Relaxed structures: BaCaTi2O6

A uniaxial stress strained BaCaTi2O6 along [110]. Positive strain is tensile. The atoms and the rest of the lattice relaxed, so that the only stress is the imposed one.

BaCaTi2O6 (P4/mmm), unstable to distortion according to a learned potential, relaxed in r2SCAN (VASP):
{"group": "P4/mmm", "cell": {"a": 3.931, "c": 7.848}, "sites": [["Ba", "1d", 0.5, 0.5, 0.5], ["Ca", "1c", 0.5, 0.5, 0], ["O", "1a", 0, 0, 0], ["O", "1b", 0, 0, 0.5], ["O", "4i", 0, 0.5, 0.2363], ["Ti", "2g", 0, 0, 0.2419]]}

BaCaTi2O6 (P4/mmm), -1.6% uniaxial strain along [110], relaxed in r2SCAN (VASP):
{"group": "Cmmm", "cell": {"a": 5.47, "b": 5.58, "c": 7.88}, "sites": [["Ba", "2c", 0, 0.5, 0.5], ["Ca", "2b", 0, 0.5, 0], ["O", "2a", 0, 0, 0], ["O", "2d", 0, 0, 0.5], ["O", "8m", 0.25, 0.25, 0.2363], ["Ti", "4k", 0, 0, 0.2417]]}

BaCaTi2O6 (P4/mmm), -1.6% uniaxial strain along [110], relaxed in PBE (VASP):
{"group": "Cmmm", "cell": {"a": 5.506, "b": 5.616, "c": 7.932}, "sites": [["Ba", "2c", 0, 0.5, 0.5], ["Ca", "2b", 0, 0.5, 0], ["O", "2a", 0, 0, 0], ["O", "2d", 0, 0, 0.5], ["O", "8m", 0.25, 0.25, 0.2367], ["Ti", "4k", 0, 0, 0.2419]]}

BaCaTi2O6 (P4/mmm), -0.8% uniaxial strain along [110], relaxed in r2SCAN (VASP):
{"group": "Cmmm", "cell": {"a": 5.514, "b": 5.569, "c": 7.863}, "sites": [["Ba", "2c", 0, 0.5, 0.5], ["Ca", "2b", 0, 0.5, 0], ["O", "2a", 0, 0, 0], ["O", "2d", 0, 0, 0.5], ["O", "8m", 0.25, 0.25, 0.2363], ["Ti", "4k", 0, 0, 0.2418]]}

BaCaTi2O6 (P4/mmm), -0.8% uniaxial strain along [110], relaxed in PBE (VASP):
{"group": "Cmmm", "cell": {"a": 5.55, "b": 5.605, "c": 7.915}, "sites": [["Ba", "2c", 0, 0.5, 0.5], ["Ca", "2b", 0, 0.5, 0], ["O", "2a", 0, 0, 0], ["O", "2d", 0, 0, 0.5], ["O", "8m", 0.25, 0.25, 0.2368], ["Ti", "4k", 0, 0, 0.242]]}

BaCaTi2O6 (P4/mmm), +0.8% uniaxial strain along [110], relaxed in r2SCAN (VASP):
{"group": "Cmmm", "cell": {"a": 5.549, "b": 5.603, "c": 7.832}, "sites": [["Ba", "2c", 0, 0.5, 0.5], ["Ca", "2b", 0, 0.5, 0], ["O", "2a", 0, 0, 0], ["O", "2d", 0, 0, 0.5], ["O", "8m", 0.25, 0.25, 0.2363], ["Ti", "4k", 0, 0, 0.242]]}

BaCaTi2O6 (P4/mmm), +0.8% uniaxial strain along [110], relaxed in PBE (VASP):
{"group": "Cmmm", "cell": {"a": 5.586, "b": 5.64, "c": 7.883}, "sites": [["Ba", "2c", 0, 0.5, 0.5], ["Ca", "2b", 0, 0.5, 0], ["O", "2a", 0, 0, 0], ["O", "2d", 0, 0, 0.5], ["O", "8m", 0.25, 0.25, 0.2368], ["Ti", "4k", 0, 0, 0.2422]]}

BaCaTi2O6 (P4/mmm), +1.6% uniaxial strain along [110], relaxed in r2SCAN (VASP):
{"group": "Cmmm", "cell": {"a": 5.54, "b": 5.648, "c": 7.817}, "sites": [["Ba", "2c", 0, 0.5, 0.5], ["Ca", "2b", 0, 0.5, 0], ["O", "2a", 0, 0, 0], ["O", "2d", 0, 0, 0.5], ["O", "8m", 0.25, 0.25, 0.2363], ["Ti", "4k", 0, 0, 0.2421]]}

BaCaTi2O6 (P4/mmm), +1.6% uniaxial strain along [110], relaxed in PBE (VASP):
{"group": "Cmmm", "cell": {"a": 5.576, "b": 5.685, "c": 7.867}, "sites": [["Ba", "2c", 0, 0.5, 0.5], ["Ca", "2b", 0, 0.5, 0], ["O", "2a", 0, 0, 0], ["O", "2d", 0, 0, 0.5], ["O", "8m", 0.25, 0.25, 0.2368], ["Ti", "4k", 0, 0, 0.2423]]}

BaCaTi2O6 (P4/mmm), +1.6% uniaxial strain along [110], other dimensions held, relaxed in r2SCAN (VASP):
{"group": "Cmmm", "cell": {"a": 5.559, "b": 5.648, "c": 7.848}, "sites": [["Ba", "2c", 0, 0.5, 0.5], ["Ca", "2b", 0, 0.5, 0], ["O", "2a", 0, 0, 0], ["O", "2d", 0, 0, 0.5], ["O", "8m", 0.25, 0.25, 0.2363], ["Ti", "4k", 0, 0, 0.2419]]}

BaCaTi2O6 (P4/mmm), +1.6% uniaxial strain along [110], other dimensions held, relaxed in PBE (VASP):
{"group": "Cmmm", "cell": {"a": 5.595, "b": 5.685, "c": 7.899}, "sites": [["Ba", "2c", 0, 0.5, 0.5], ["Ca", "2b", 0, 0.5, 0], ["O", "2a", 0, 0, 0], ["O", "2d", 0, 0, 0.5], ["O", "8m", 0.25, 0.25, 0.2368], ["Ti", "4k", 0, 0, 0.2421]]}
